Relaxed structures: HfN

Films of HfN with (10-10) faces were cut to different thicknesses. Each has the bulk's composition, and bare surfaces. The in-plane lattice was held at the bulk's, and all atoms relaxed.

The (10-10) surface of HfN (P63/mmc), 5.5 Å film, relaxed in PBE (VASP):
8
Lattice="3.1496 0 0 0 5.4391 0 0 0 17.5461" pbc="T T F"
Hf 0 1.36 6.768
N 1.575 0.009 7.363
N 1.575 2.71 7.363
Hf 0 4.079 8.177
Hf 1.575 1.36 9.369
N 0 2.729 10.183
N 0 5.43 10.183
Hf 1.575 4.079 10.778

The (10-10) surface of HfN (P63/mmc), 8.2 Å film, relaxed in PBE (VASP):
12
Lattice="3.1496 0 0 0 5.4391 0 0 0 20.2738" pbc="T T F"
Hf 0 1.36 6.722
N 1.575 0 7.374
N 1.575 2.719 7.374
Hf 0 4.079 8.212
Hf 1.575 1.36 9.264
N 0 0 10.137
N 0 2.72 10.137
Hf 1.575 4.079 11.01
Hf 0 1.36 12.061
N 1.575 0 12.9
N 1.575 2.72 12.9
Hf 0 4.079 13.552

The (10-10) surface of HfN (P63/mmc), 10.9 Å film, relaxed in PBE (VASP):
16
Lattice="3.1496 0 0 0 5.4391 0 0 0 23.0014" pbc="T T F"
Hf 0 1.36 6.717
N 1.575 0 7.373
N 1.575 2.719 7.373
Hf 0 4.079 8.213
Hf 1.575 1.36 9.254
N 0 2.73 10.137
N 0 5.428 10.137
Hf 1.575 4.079 11.023
Hf 0 1.36 11.978
N 1.575 0.011 12.864
N 1.575 2.709 12.864
Hf 0 4.079 13.747
Hf 1.575 1.36 14.788
N 0 0 15.629
N 0 2.72 15.629
Hf 1.575 4.079 16.284
